Sr2CuCrO4 (P4/mmm)

The starting structure is that of SrFeO2 (P4/mmm), with Fe replaced by equal parts of Cu and Cr in one ordered arrangement.

Method
The geometry is from PBEsol (VASP, 520 eV cutoff) under symmetry constraints. Values from the machine-learned potential PET-OMat-S follow a separate relaxation.

Computing times, on virtual CPUs of a shared server
Method | k-points | One run
PBEsol (VASP) | 10×10×6 | 3.4 min on 4 CPUs
r2SCAN (VASP) | 10×10×6 | 4.9 min on 16 CPUs
PET-OMat-S | n/a | under 1 s on 1 CPU
One run is the wall time to compute the 8-atom cell from scratch, at fixed geometry with those k-points, plus any analysis of its bands, orbitals and charges, which differs between methods.

The density of states is a broadened average over interpolated bands, and can be 20% or more from the value at the Fermi level itself. PBEsol often misses the gap of magnetic compounds like this one. Bulk Sr2CuCrO4 was computed with parallel spins. At its relaxed geometry under PBEsol, one antiparallel start ends about 160 meV per magnetic atom lower, so the moment, gap and stability given are not the ground state's.

Properties
Property | Method and value
Formation energy (eV/atom) | PBEsol gives −2.010
Spin moment per atom (μB) | PBEsol gives 0.46
Volume per atom (Å³) | PBEsol gives 13.22, PET-OMat-S gives 14.00
Bulk modulus (GPa) | PET-OMat-S gives 105
Density of states at E_F (states/eV per atom) | PBEsol gives 0.36

It has no band gap in PBEsol, and the states at the Fermi level are mainly Cr d and O p. Local-orbital PBE in the program CP2K has no result, as it didn't converge within the allowed steps.

Stability
At 0 K, PET-OMat-S finds no imaginary vibration in a supercell of 64 atoms.

Structure
The crystal is tetragonal (P4/mmm). Its primitive cell in extended XYZ format, in Å:
8
Lattice="3.9272 0 0 0 3.9272 0 0 0 6.8586" pbc="T T T"
O 1.964 0 0
O 0 1.964 0
O 1.964 0 3.429
O 0 1.964 3.429
Cr 0 0 0
Cu 0 0 3.429
Sr 1.964 1.964 1.787
Sr 1.964 1.964 5.072